Monoclinic Co2PtNi8 from first principles

The starting structure is a calculated one from the Alexandria database (agm005940833).

Structure relaxed by PBEsol in a DFT program. Also run on that structure: the hybrid HSE06. Relaxed separately: the machine-learned potential SevenNet-l3i5.

Computing times, on virtual CPUs of a shared AMD EPYC server
Method | k-points | One run
PBEsol | 9×6×9 | 1.8 min on 2 CPUs
r2SCAN | 9×6×9 | 55 s on 4 CPUs
HSE06 | 9×6×9 | 2.7 min on 16 CPUs
HSEsol | 9×6×9 | 2.9 min on 16 CPUs
SevenNet-l3i5 | n/a | under 1 s on 1 CPU
PBEsol+DMFT (w2dynamics) | 10×6×10 | not given
One run is the wall time to compute the 11-atom cell from scratch, at fixed geometry with those k-points, plus any analysis of its bands, orbitals and charges, which differs between methods. DMFT's k-points and times are for primitive cells, which can have fewer atoms, and one run covers its bands and all the iterations of its loop.

HSE06 tends to make a metal's bands too wide and its moments too large, so a GGA is often nearer to measurement. The spins were started parallel, and another order may lie lower.

Method | Formation energy (eV/atom) | Spin moment per atom (μB) | Volume per atom (Å³) | Bulk modulus (GPa)
PBEsol | −0.026 | 0.80 | 10.87 | 237
HSE06 | n/a | 0.96 | n/a | n/a
SevenNet-l3i5 | −0.020 | n/a | 11.25 | 228

It has no band gap in PBEsol, and the states at the Fermi level are mainly Ni d. It has none in HSE06 or HSEsol either. Dynamical mean-field theory (PBEsol+DMFT in w2dynamics; U = 7.3 eV and J = 0.88 eV on Co d; U = 8.5 eV and J = 0.93 eV on Ni d) describes the paramagnet at 600 K. Such results depend on U and J. The paramagnet is a metal whose quasiparticles are damped, so its mass enhancement is rough. It has a mass enhancement of 2.5 and unscreened d moments of up to 1.2 μB.

At 0 K, PBEsol finds no imaginary vibration at the zone centre.

The crystal is monoclinic (C2/m). Its primitive cell in JSON:
{"lattice_angstrom": [[0.0, 3.5027, 0.0], [-1.4475, 0.0, 5.3696], [6.3548, -1.7514, 0.0005]], "species": ["Co", "Co", "Ni", "Ni", "Ni", "Ni", "Ni", "Ni", "Ni", "Ni", "Pt"], "fractional": [[0.2722, 0.3669, 0.5444], [0.7278, 0.6331, 0.4556], [0.0936, 0.46, 0.1872], [0.9064, 0.54, 0.8128], [0.185, 0.9098, 0.37], [0.815, 0.0902, 0.63], [0.3587, 0.808, 0.7174], [0.6413, 0.192, 0.2826], [0.4506, 0.2802, 0.9012], [0.5494, 0.7198, 0.0988], [0.0, 0.0, 0.0]]}